Relaxed structures: Na3Cl2I

Biaxial strain was applied to Na3Cl2I in the (0001) plane. Positive strain is tensile. Indices refer to the conventional cell of the ordered crystal (P-3m1). The atoms and the rest of the lattice relaxed, so that the only stress is the imposed one.

Na3Cl2I (P-3m1), +0.8% biaxial strain in the (0001) plane, relaxed in PBE (VASP):
{"group": "P-3m1", "cell": {"a": 4.26, "c": 10.282}, "sites": [["Cl", "2d", "1/3", "2/3", 0.8476], ["I", "1b", 0, 0, 0.5], ["Na", "1a", 0, 0, 0], ["Na", "2d", "1/3", "2/3", 0.3051]]}

Na3Cl2I (P-3m1), +1.6% biaxial strain in the (0001) plane, relaxed in PBE (VASP):
{"group": "P-3m1", "cell": {"a": 4.294, "c": 10.213}, "sites": [["Cl", "2d", "1/3", "2/3", 0.8476], ["I", "1b", 0, 0, 0.5], ["Na", "1a", 0, 0, 0], ["Na", "2d", "1/3", "2/3", 0.3051]]}

Na3Cl2I (P-3m1), +2.4% biaxial strain in the (0001) plane, relaxed in PBE (VASP):
{"group": "P-3m1", "cell": {"a": 4.328, "c": 10.142}, "sites": [["Cl", "2d", "1/3", "2/3", 0.8477], ["I", "1b", 0, 0, 0.5], ["Na", "1a", 0, 0, 0], ["Na", "2d", "1/3", "2/3", 0.3051]]}

Na3Cl2I (P-3m1), +2.4% biaxial strain in the (0001) plane, other dimensions held, relaxed in PBE (VASP):
{"group": "P-3m1", "cell": {"a": 4.328, "c": 10.35}, "sites": [["Cl", "2d", "1/3", "2/3", 0.8476], ["I", "1b", 0, 0, 0.5], ["Na", "1a", 0, 0, 0], ["Na", "2d", "1/3", "2/3", 0.3055]]}
